Orthorhombic Ta3FeNi from first principles

This crystal was modelled from Ta3Ni2 (I4/mmm) by making a 1 + 1 superlattice of Ni and Fe (110) planes.

Structure relaxed by PBEsol in our DFT code. Also run on that structure: the hybrid HSE06 (our DFT code). Relaxed separately: the machine-learned potential PET-OMat-S.

Computing times, on virtual CPUs of a shared AMD EPYC server
Method | k-points | One run
PBEsol (our DFT code) | 7×7×7 | 1.7 min on 1 CPU
MS-PBEl (VASP) | 7×7×7 | not given
r2SCAN (our DFT code) | 7×7×7 | 56 s on 2 CPUs
HSE06 (our DFT code) | 7×7×7 | 91 s on 16 CPUs
PET-OMat-S | n/a | 1 s on 1 CPU
PBEsol+DMFT (w2dynamics) | 8×8×8 | not given
One run is the wall time to compute the 10-atom cell from scratch, at fixed geometry with those k-points, plus any analysis of its bands, orbitals and charges, which differs between methods. DMFT's k-points and times are for primitive cells, which can have fewer atoms, and one run covers its bands and all the iterations of its loop.

HSE06 tends to make a metal's bands too wide and its moments too large, so a GGA is often nearer to measurement. The density of states is a broadened average over interpolated bands, and can be 20% or more from the value at the Fermi level itself. Bulk Ta3FeNi (1 + 1 superlattice) was computed with parallel spins. At its relaxed geometry under PBEsol, the lower of two antiparallel starts ends within 15 meV per magnetic atom, so the true order is left open.

data_Ta3FeNi
_symmetry_space_group_name_H-M 'Cmmm'
_symmetry_Int_Tables_number 65
_cell_length_a 4.415
_cell_length_b 15.127
_cell_length_c 4.451
_cell_angle_alpha 90
_cell_angle_beta 90
_cell_angle_gamma 90
loop_
_atom_site_label
_atom_site_fract_x
_atom_site_fract_y
_atom_site_fract_z
Fe1 0 0.206 0
Ni1 0 0.2944 0.5
Ta1 0 0 0
Ta2 0 0.5 0.5
Ta3 0 0.3844 0
Ta4 0 0.1181 0.5

At 0 K, PET-OMat-S finds no imaginary vibration in a supercell of 40 atoms.

Formation energy (eV/atom): PBEsol gives −0.057, PET-OMat-S gives −0.066
Spin moment per atom (μB): PBEsol gives 0.29, HSE06 gives 0.40
Volume per atom (Å³): PBEsol gives 14.86, PET-OMat-S gives 15.38
Bulk modulus (GPa): PET-OMat-S gives 183
Density of states within 0.4 eV of E_F (states/eV per atom): PBEsol gives 1.00, HSE06 gives 0.61

It has no band gap in PBEsol, and the states at the Fermi level are mainly Ta d and Fe d. It has none in HSE06 either. The force field EAM disagrees on the bulk modulus, giving 137 GPa. Dynamical mean-field theory (PBEsol+DMFT in w2dynamics; U = 6.6 eV and J = 0.82 eV on Fe d; U = 8.5 eV and J = 0.93 eV on Ni d) describes the paramagnet at 600 K. Such results depend on U and J. The paramagnet is a metal whose quasiparticles are damped, so its mass enhancement is rough. It has a mass enhancement of 1.8 and unscreened d moments of up to 1.1 μB.